Crystal record: ZrTiSn (P-62m)

The starting structure is a calculated one from the Open Quantum Materials Database.

Our DFT code relaxed the cell in r2SCAN, with our DFT code's soft PAW datasets, plane waves to 500 eV, Gaussian smearing of 0.1 eV. That geometry also served for the hybrid HSE06 (our DFT code). A copy was also relaxed with PBEsol (our DFT code) and the machine-learned potential MACE-MPA-0.

Computing times, on virtual CPUs of a shared AMD EPYC server
Method | k-points | One run
r2SCAN (our DFT code) | 5×5×8 | 51 s on 1 CPU
r2SCAN (VASP) | 5×5×8 | not given
PBEsol (our DFT code) | 5×5×8 | 26 s on 1 CPU
MS-B86bl (VASP) | 5×5×8 | not given
r2SCAN+SOC (our DFT code) | 5×5×8 | 73 s on 2 CPUs
HSE06 (our DFT code) | 5×5×8 | 81 s on 6 CPUs
MACE-MPA-0 | n/a | under 1 s on 1 CPU
PBEsol+DMFT (w2dynamics) | 8×6×6 | not given
One run is the wall time to compute the 9-atom cell from scratch, at fixed geometry with those k-points, plus any analysis of its bands, orbitals and charges, which differs between methods. DMFT's k-points and times are for primitive cells, which can have fewer atoms, and one run covers its bands and all the iterations of its loop.

HSE06 tends to make a metal's bands too wide and its moments too large, so a GGA is often nearer to measurement. The density of states is a broadened average over interpolated bands, and can be 20% or more from the value at the Fermi level itself.

Property | Method and value
Formation energy (eV/atom) | r2SCAN gives −0.512, PBEsol gives −0.515, MACE-MPA-0 gives −0.433
Volume per atom (Å³) | r2SCAN gives 20.88, PBEsol gives 20.29, MACE-MPA-0 gives 20.84
Bulk modulus (GPa) | MACE-MPA-0 gives 110
Density of states within 0.4 eV of E_F (states/eV per atom) | r2SCAN gives 0.69, HSE06 gives 0.50, PBEsol gives 0.76

It has no band gap in r2SCAN, and the states at the Fermi level are mainly Ti d and Zr d. It has none in HSE06 either. Dynamical mean-field theory (PBEsol+DMFT in w2dynamics; U = 3.7 eV and J = 0.57 eV on Ti d) describes the paramagnet at 600 K. Such results depend on U and J. The paramagnet is a Fermi liquid. It has a mass enhancement of 1.2 and no large unscreened d moment.

At 0 K, MACE-MPA-0 finds no imaginary vibration in a supercell of 18 atoms.

The crystal is hexagonal (P-62m). Its primitive cell in fractional coordinates:
a, b, c = 7.474, 7.474, 3.884 Å; α, β, γ = 90°, 90°, 120°
Ti 0 0.2545 0.5
Ti 0.2545 0 0.5
Ti 0.7455 0.7455 0.5
Zr 0 0.5969 0
Zr 0.5969 0 0
Zr 0.4031 0.4031 0
Sn 0 0 0
Sn 0.6667 0.3333 0.5
Sn 0.3333 0.6667 0.5